Computed properties of Hg2Zn3SeTe4 (R3m)

Hg2Zn3SeTe4 was built from Cd2Zn3SeTe4 (R3m; itself made from ZnTe by substitution) by replacing Cd by Hg.

The geometry is from r2SCAN (500 eV cutoff) under symmetry constraints. Single-point runs followed with the hybrid HSE06.

Computing times, on virtual CPUs of a shared AMD EPYC server
Method | k-points | One run
r2SCAN | 7×7×7 | 4.6 min on 2 CPUs
r2SCAN+rVV10 | 7×7×7 | 2.4 min on 1 CPU
HSE06 | 4×4×4 | 1.8 min on 4 CPUs
HISS | 4×4×4 | 1.7 min on 4 CPUs
One run is the wall time to compute the 10-atom cell from scratch, at fixed geometry with those k-points, plus any analysis of its bands, orbitals and charges, which differs between methods.

Spin-orbit coupling is left out of the properties listed below, though the crystal holds Hg and Te. For the thermal conductivity, force constants were fitted to randomly displaced supercells, with k-meshes of their own, for the phonons' Boltzmann equation with three-phonon, four-phonon and isotope scattering. The crystal is perfect, ordered and at its 0 K volume, and conduction and scattering by electrons are left out. With r2SCAN or PBEsol, half of about 90 measured crystals came within a fifth and nine in ten within a factor of 2, not counting the softest and most anharmonic, for which no value is given. Heat that tunnels between modes is added, by Wigner's formula. Where a gap was too narrow for Born charges, long-range dipole forces are left out, which in tests changed a value by up to about 10%. A random alloy can conduct several times less than an ordered one, and tens of times less if its masses differ widely.

The crystal is trigonal (R3m). Its primitive cell in fractional coordinates:
a, b, c = 4.394, 4.394, 18.183 Å; α, β, γ = 90°, 96.94°, 120°
Zn 0.6033 0.3017 0.905
Zn 0.1956 0.0978 0.2934
Zn 0.3997 0.6998 0.0995
Se 0.1003 0.5502 0.6505
Hg 0.8007 0.9004 0.7011
Hg 0.0023 0.5011 0.5034
Te 0.9056 0.9528 0.8584
Te 0.2932 0.1466 0.4399
Te 0.4977 0.7488 0.2465
Te 0.7015 0.3508 0.0523

Property | Method and value
Band gap (eV) | r2SCAN gives 0.04, HSE06 gives 0.45
Formation energy (eV/atom) | r2SCAN gives −0.414
Volume per atom (Å³) | r2SCAN gives 30.10
Mean lattice thermal conductivity at 300 K (W/(m K)) | r2SCAN gives 1.21

The r2SCAN gap is so narrow that the bands may be crossed or inverted. The machine-learned potential PET-OMAD-S+D3(BJ) disagrees on the formation energy, giving −0.210 eV/atom. The hybrid HISS in a DFT program disagrees on the band gap, giving 0.70 eV.

At 0 K, r2SCAN finds no imaginary vibration at the zone centre, though the machine-learned potential PET-OMAD-S+D3(BJ) finds a vibration that is very soft or unstable.